Relaxed structures: GeBiSb3Te7

One point defect at a time was put into GeBiSb3Te7: Sb vacancy (site 2 of 3); Sb-on-Te antisite (site 4 of 7); Sb-on-Te antisite (site 7 of 7). The perfect cell has 36 atoms. Its lattice was held, and the atoms relaxed.

A neutral Sb vacancy (site 2 of 3) in GeBiSb3Te7 (P3m1), 36-atom cell, spin-polarized, relaxed in rev-vdW-DF2 (VASP):
{"group": "P31m", "cell": {"a": 7.492, "c": 23.732}, "sites": [["Bi", "1a", 0, 0, 0.0885], ["Bi", "2b", "1/3", "2/3", 0.0875], ["Ge", "3c", 0, 0.6543, 0.4942], ["Sb", "2b", "1/3", "2/3", 0.3374], ["Sb", "3c", 0, 0.3304, 0.6542], ["Sb", "3c", 0, 0.3332, 0.9138], ["Te", "1a", 0, 0, 0.574], ["Te", "1a", 0, 0, 0.8409], ["Te", "2b", "1/3", "2/3", 0.5731], ["Te", "2b", "1/3", "2/3", 0.8406], ["Te", "3c", 0, 0.3272, 0.4307], ["Te", "3c", 0, 0.3326, 0.164], ["Te", "3c", 0, 0.6657, 0.9981], ["Te", "3c", 0, 0.6689, 0.7285], ["Te", "3c", 0, 0.6702, 0.2743]]}

A neutral Sb-on-Te antisite (site 4 of 7) in GeBiSb3Te7 (P3m1), 36-atom cell, relaxed in rev-vdW-DF2 (VASP):
{"group": "P31m", "cell": {"a": 7.492, "c": 23.732}, "sites": [["Bi", "3c", 0, 0.6675, 0.0854], ["Ge", "3c", 0, 0.3254, 0.4981], ["Sb", "1a", 0, 0, 0.4303], ["Sb", "1a", 0, 0, 0.6529], ["Sb", "1a", 0, 0, 0.9127], ["Sb", "2b", "1/3", "2/3", 0.6563], ["Sb", "2b", "1/3", "2/3", 0.9123], ["Sb", "3c", 0, 0.6764, 0.3466], ["Te", "1a", 0, 0, 0.1622], ["Te", "2b", "1/3", "2/3", 0.1616], ["Te", "2b", "1/3", "2/3", 0.4306], ["Te", "3c", 0, 0.3322, 0.2734], ["Te", "3c", 0, 0.3335, 0.9967], ["Te", "3c", 0, 0.3339, 0.7285], ["Te", "3c", 0, 0.6664, 0.8397], ["Te", "3c", 0, 0.6681, 0.5716]]}

A neutral Sb-on-Te antisite (site 7 of 7) in GeBiSb3Te7 (P3m1), 36-atom cell, relaxed in rev-vdW-DF2 (VASP):
{"group": "P31m", "cell": {"a": 7.492, "c": 23.732}, "sites": [["Bi", "3c", 0, 0.333, 0.0854], ["Ge", "1a", 0, 0, 0.4972], ["Ge", "2b", "1/3", "2/3", 0.4997], ["Sb", "1a", 0, 0, 0.2684], ["Sb", "3c", 0, 0.323, 0.3418], ["Sb", "3c", 0, 0.6661, 0.656], ["Sb", "3c", 0, 0.6663, 0.9127], ["Te", "1a", 0, 0, 0.7299], ["Te", "1a", 0, 0, 0.9978], ["Te", "2b", "1/3", "2/3", 0.2728], ["Te", "2b", "1/3", "2/3", 0.7292], ["Te", "2b", "1/3", "2/3", 0.9973], ["Te", "3c", 0, 0.3337, 0.8402], ["Te", "3c", 0, 0.3343, 0.5733], ["Te", "3c", 0, 0.6678, 0.162], ["Te", "3c", 0, 0.6699, 0.4315]]}
